Crystal record: Co2Pt4AuCu (P4mm)

The starting structure is a calculated one, made by putting other elements into a structure from the Materials Project or the Crystallography Open Database and relaxing it with the learned potential PET-OMat.

Method
PBEsol: plane-wave DFT (our DFT code), gave the structure
SevenNet-l3i5: machine-learned potential, relaxed for itself
SCAN+rVV10: meta-GGA DFT (VASP), at the PBEsol geometry

Computing times, on virtual CPUs of a shared AMD EPYC server
Method | k-points | One run
PBEsol (our DFT code) | 14×14×3 | 73 s on 4 CPUs
SCAN+rVV10 (VASP) | 14×14×3 | not given
r2SCAN (VASP) | 14×14×3 | not given
SevenNet-l3i5 | n/a | under 1 s on 1 CPU
PBEsol+DMFT (w2dynamics) | 14×14×2 | not given
One run is the wall time to compute the 8-atom cell from scratch, at fixed geometry with those k-points, plus any analysis of its bands, orbitals and charges, which differs between methods. DMFT's k-points and times are for primitive cells, which can have fewer atoms, and one run covers its bands and all the iterations of its loop.

SCAN+rVV10 is the meta-GGA SCAN with nonlocal correlation for dispersion forces. The density of states is a broadened average over interpolated bands, and can be 20% or more from the value at the Fermi level itself. Bulk Co2Pt4AuCu was computed with parallel spins. At its relaxed geometry under PBEsol, the lower of two antiparallel starts ends within 15 meV per magnetic atom, so the true order is left open.

Structure
{"space_group": "P4mm (No. 99)", "abc_angstrom": [2.716, 2.716, 14.972], "angles": [90, 90, 90], "sites": [["Co", "1a", 0, 0, 0.9997], ["Co", "1a", 0, 0, 0.2412], ["Cu", "1a", 0, 0, 0.7618], ["Pt", "1b", 0.5, 0.5, 0.1201], ["Pt", "1b", 0.5, 0.5, 0.3559], ["Pt", "1b", 0.5, 0.5, 0.643], ["Pt", "1b", 0.5, 0.5, 0.8839], ["Au", "1a", 0, 0, 0.5006]]}

Properties
Property | PBEsol | SevenNet-l3i5 | SCAN+rVV10
Formation energy (eV/atom) | −0.051 | −0.073 | n/a
Bulk modulus (GPa) | 237 | 177 | n/a
Density of states within 0.4 eV of E_F (states/eV per atom) | 0.97 | n/a | 0.77
Shear modulus (GPa) | 81 | 56 | n/a

Stability
At 0 K, PBEsol finds no imaginary vibration at the zone centre, though SevenNet-l3i5 finds it unstable, with imaginary vibration in a supercell of 32 atoms (down to 61i cm⁻¹).